Computed properties of Tl3InP2As2 (C2)

This crystal was modelled from In2PBi (I-42d) by replacing 75% of the In by Tl in an ordered pattern, then replacing Bi by As.

r2SCAN: meta-GGA DFT (our DFT code), gave the structure
PBEsol: plane-wave DFT (our DFT code), relaxed for itself
PET-OMAD-S: machine-learned potential, relaxed for itself

Computing times, on virtual CPUs of a shared AMD EPYC server
Method | k-points | One run
r2SCAN (our DFT code) | 8×8×8 | 3.6 min on 2 CPUs
PBEsol (our DFT code) | 8×8×8 | 3.3 min on 1 CPU
r2SCAN-L (VASP) | 8×8×8 | not given
HSE12s+SOC (our DFT code) | 4×4×4 | 4 min on 8 CPUs
HSE06 (our DFT code) | 8×8×8 | 1.7 min on 16 CPUs
PET-OMAD-S | n/a | under 1 s on 1 CPU
One run is the wall time to compute the 8-atom cell from scratch, at fixed geometry with those k-points, plus any analysis of its bands, orbitals and charges, which differs between methods.

The formation energy's elemental references include orthorhombic P.

The crystal is monoclinic (C2). Its primitive cell in extended XYZ format, in Å:
8
Lattice="-3.0594 3.0618 6.1147 3.0594 -3.0563 6.1118 3.0594 3.0563 -6.1118" pbc="T T T"
P 3.084 0.027 3.036
P 3.084 3.034 0.022
Tl 1.532 1.466 4.586
Tl 1.532 1.595 -1.528
Tl -1.462 1.533 7.642
In 4.519 1.53 1.529
As -0.025 3.036 3.036
As 6.093 0.025 0.022

Tl has 2 As at 2.70 and 2 P at 2.62 to 2.63 Å; In has 2 As at 2.65 and 2 P at 2.57 Å.

Property | r2SCAN | PBEsol | PET-OMAD-S
Formation energy (eV/atom) | −0.017 | 0.088 | 0.091
Volume per atom (Å³) | 28.61 | 28.17 | 28.22
Bulk modulus (GPa) | n/a | 52 | 51
Shear modulus (GPa) | n/a | 25 | 26
Debye temperature from elasticity (K) | n/a | 206 | 210
Highest TO phonon at Γ (cm⁻¹) | 304 | 302 | 301

It has no band gap in r2SCAN.

At 0 K, r2SCAN finds no imaginary vibration at the zone centre.